Monoclinic GdPdSi3 from first principles

The starting structure is that of HoNiGe3 (Cmmm), with Ho replaced by Gd, Ge replaced by Si, and Ni replaced by Pd.

VASP relaxed the atoms and the lattice in PBE+U, with PBE PAW potentials (Si, Pd, Gd), a 520 eV cutoff, Gaussian smearing of 0.1 eV, U = 6 eV on Gd f and 5×5×3 k-points along the computed cell's own vectors. The spins are collinear and spin–orbit coupling is left out, so no moment has an orbital part. An atom's moment is the part within a sphere round it, so the atoms' moments needn't add up to the cell's. In a test, a search of spin orders like the one below ended with antiparallel spins for three in four known antiferromagnets, and with parallel ones for seven in eight ferromagnets.

Computing times, on virtual CPUs of a shared Intel Xeon server
Method | k-points | Work | Runs | Total CPU time
PBE+U (VASP) | 5×5×3 | 1 cell of 20 atoms, relaxed | 16 | 18 h
A total includes any relaxation, mostly from another method's geometry, and further runs for band edges, spin states, other properties or references, whose cells and meshes can differ.

A machine-learned potential finds that the relaxed structure, once disturbed, distorts and gains about 18 meV per atom or more. The PBE+U formation energy is against the pure elements, each relaxed by the same method, and has no fitted corrections. In a test on known compounds, such values lay typically 0.05 eV per atom from measured enthalpies, and over 0.18 in one case of ten. It doesn't show whether the crystal is stable against other compounds.

The crystal is monoclinic (P2/m). Its 20-atom cell in POSCAR format:
GdPdSi3
1.0
-4.1328 -0.0012 -4.0562
-4.1328 -0.0012 4.0562
-2.0631 10.8995 0
Si Pd Gd
12 4 4
Direct
0.6392 0.6392 0.4425
0.8608 0.8608 0.5575
0.4343 0.9343 0.104
0.5657 0.0657 0.896
0.5208 0.5208 0.8925
0.9792 0.9792 0.1075
0.1392 0.1392 0.4425
0.3608 0.3608 0.5575
0.9343 0.4343 0.104
0.0657 0.5657 0.896
0.0208 0.0208 0.8925
0.4792 0.4792 0.1075
0.7054 0.7054 0.222
0.7946 0.7946 0.778
0.2054 0.2054 0.222
0.2946 0.2946 0.778
0.3351 0.8351 0.6594
0.6649 0.1649 0.3406
0.8351 0.3351 0.6594
0.1649 0.6649 0.3406

Spin moments in μB, in the same order of atoms:
PBE+U: 0.00 0.00 0.00 0.00 0.00 0.00 0.00 0.00 0.00 0.00 0.00 0.00 0.00 0.00 0.00 0.00 6.91 6.91 −6.91 −6.91

Property | Method and value
Net spin moment of the 20-atom cell | PBE+U gives 0.00 μB
Formation energy | PBE+U gives −0.634 eV/atom
Volume | PBE+U gives 18.27 Å³ per atom

In PBE+U the state given has antiparallel spins that cancel, and no gap or one of under 0.1 eV. Its spins started with sizes of 7 μB on Gd. The cell was doubled to hold this order. The crystal was first relaxed from a start with parallel spins, and two other patterns of signs were then tried at that geometry. The lower lay 4 meV per atom of Gd below the first state, so it was relaxed in its turn and is the one given. The first had parallel spins, with a net moment of 28.35 μB for this cell. So small a difference leaves the true order open. The relaxation kept the symmetry of the atoms and their starting spins. Any distortions of under 0.02 Å were then averaged out. The crystal started in the space group Cmmm and ended in P2/m. That change may belong to this one state at 0 K, and need not be seen in a sample.